K3Na2AuO2Te (P-4m2)

K3Na2AuO2Te was built from K5AuO2Te (P4/mmm) by replacing 40% of the K by Rb in an ordered pattern, then replacing Rb by Na.

Method
We optimised the atoms and lattice with plane-wave HSE06 in our DFT code, keeping the symmetry. For comparison we relaxed it with r2SCAN (our DFT code), the machine-learned potential SevenNet-0 and r2SCAN+D3(BJ)-ATM (our DFT code).

Computing times, on virtual CPUs of a shared AMD EPYC server
Method | k-points | One run
HSE06 (our DFT code) | 5×5×3 | 1.7 min on 2 CPUs
HSE06 (VASP) | 3×3×2 | not given
r2SCAN (our DFT code) | 5×5×3 | 46 s on 1 CPU
r2SCAN+D3(BJ)-ATM (our DFT code) | 5×5×3 | 34 s on 1 CPU
TM (VASP) | 5×5×3 | not given
HISS (our DFT code) | 3×3×2 | 78 s on 1 CPU
SevenNet-0 | n/a | under 1 s on 1 CPU
One run is the wall time to compute the 9-atom cell from scratch, at fixed geometry with those k-points, plus any analysis of its bands, orbitals and charges, which differs between methods. Semilocal runs correct the energies, forces and stresses of HSE06 (VASP) and HISS (our DFT code) for a coarse k-mesh, and a single run's time leaves them out.

Spin-orbit coupling is left out of the properties listed below, though the crystal holds Te.

Structure
The crystal is tetragonal (P-4m2). Its primitive cell in extended XYZ format, in Å:
9
Lattice="5.1349 0 0 0 5.1349 0 0 0 9.2166" pbc="T T T"
O 0 0 2.614
O 0 0 6.603
K 0 0 0
K 0 2.567 6.764
K 2.567 0 2.453
Na 0 2.567 2.246
Na 2.567 0 6.971
Te 2.567 2.567 0
Au 0 0 4.608

Na has 2 O at 2.59 and 2 Te at 3.41 Å.

Stability
At 0 K, PBEsol in our DFT code finds no imaginary vibration at the zone centre, though SevenNet-0 finds a vibration that is very soft or unstable.

Properties
Property | HSE06 | r2SCAN | SevenNet-0 | r2SCAN+D3(BJ)-ATM
Band gap (eV) | 2.65 | 1.77 | n/a | 1.75
Formation energy (eV/atom) | −1.038 | −1.157 | −1.073 | −1.174
Volume per atom (Å³) | 27.00 | 26.77 | 27.27 | 26.27
Mean static permittivity | n/a | n/a | n/a | 11.4
Bulk modulus (GPa) | n/a | n/a | 24 | n/a
Harmonic-mean electron mass (m_e) | 0.999 | 1.027 | n/a | 1.018

In HSE06 the gap is indirect; the valence edge is mainly O p, Te p and Au d. Local-orbital PBEsol in the program CP2K has no result, as its relaxation didn't settle in 14 steps.